Relaxed structures: Ga3Al2Sb5

In Ga3Al2Sb5, one Ga atom in 9 (site 2 of 3) was replaced by Cd or Pb. All runs used one cell of 30 atoms, in which the atoms and the lattice relaxed.

Ga3Al2Sb5 (Cm), relaxed in PBEsol (VASP):
{"group": "Cm", "cell": {"a": 7.516, "b": 4.342, "c": 17.861, "beta": 98.04}, "sites": [["Al", "2a", 0.1, 0.5, 0.7996], ["Al", "2a", 0.4, 0, 0.2001], ["Ga", "2a", 0.1997, 0, 0.5993], ["Ga", "2a", 0.3002, 0.5, 0.4007], ["Ga", "2a", 0.4999, 0.5, 0], ["Sb", "2a", 0.0499, 0, 0.1497], ["Sb", "2a", 0.1501, 0.5, 0.9504], ["Sb", "2a", 0.2499, 0, 0.7491], ["Sb", "2a", 0.3499, 0.5, 0.55], ["Sb", "2a", 0.4504, 0, 0.351]]}

Cd substituting for Ga (site 2 of 3) in Ga3Al2Sb5 (Cm), 1 in 9, relaxed in PBEsol (VASP):
30
Lattice="-0.0042 7.5538 0.0004 6.5354 3.7732 0.0008 -2.1801 -1.2587 -17.6799" pbc="T T T"
Ga 0.004 2.513 -17.675
Ga 2.174 6.301 -17.675
Sb 0 2.514 -15.02
Sb 4.351 2.512 -15.04
Sb 2.174 6.297 -15.02
Al -0.012 5.037 -14.155
Al 4.352 5.025 -14.154
Al 2.181 1.259 -14.141
Sb 2.195 1.267 -11.475
Sb -0.021 5.045 -11.484
Sb 4.354 5.014 -11.484
Ga 0.019 0.011 -10.603
Ga 2.151 3.79 -10.602
Ga 4.354 7.522 -10.602
Sb 0.063 0.036 -7.974
Sb 2.118 3.813 -7.974
Sb 4.356 7.482 -7.973
Ga -0.003 2.516 -7.128
Cd 4.355 2.514 -7.057
Ga 2.174 6.293 -7.128
Sb 0 2.518 -4.453
Sb 2.176 6.295 -4.453
Sb 4.36 2.517 -4.299
Al 2.169 1.252 -3.538
Al 0.007 5.028 -3.537
Al 4.354 5.046 -3.536
Sb 2.17 1.253 -0.858
Sb 0.01 5.027 -0.857
Sb 4.355 5.049 -0.856
Ga 6.528 3.769 -0.009

Pb substituting for Ga (site 2 of 3) in Ga3Al2Sb5 (Cm), 1 in 9, relaxed in PBEsol (VASP):
30
Lattice="0.003 7.5891 -0.0033 6.5769 3.7972 -0.0065 -2.179 -1.258 -17.8171" pbc="T T T"
Ga 0.023 2.535 -17.796
Ga 2.21 6.341 -17.799
Sb 4.388 2.533 -15.181
Sb 0.017 2.532 -15.138
Sb 2.204 6.338 -15.141
Al 2.216 1.279 -14.268
Al 0.002 5.074 -14.29
Al 4.398 5.054 -14.293
Sb 2.22 1.282 -11.594
Sb 4.395 5.046 -11.614
Sb -0.007 5.075 -11.611
Ga 0.032 0.019 -10.759
Ga 2.18 3.819 -10.763
Ga 4.4 7.568 -10.767
Sb 0.189 0.109 -8.11
Sb 2.005 3.923 -8.118
Sb 4.403 7.364 -8.121
Ga 0.017 2.534 -7.114
Pb 4.383 2.531 -7.14
Ga 2.207 6.337 -7.117
Sb 0.003 2.526 -4.452
Sb 2.192 6.328 -4.456
Sb 4.385 2.531 -4.208
Al 2.161 1.248 -3.504
Al 0.038 5.037 -3.513
Al 4.384 5.104 -3.517
Sb 4.379 5.079 -0.851
Sb 2.182 1.26 -0.838
Sb 0.015 5.045 -0.848
Ga 6.566 3.791 -0.013
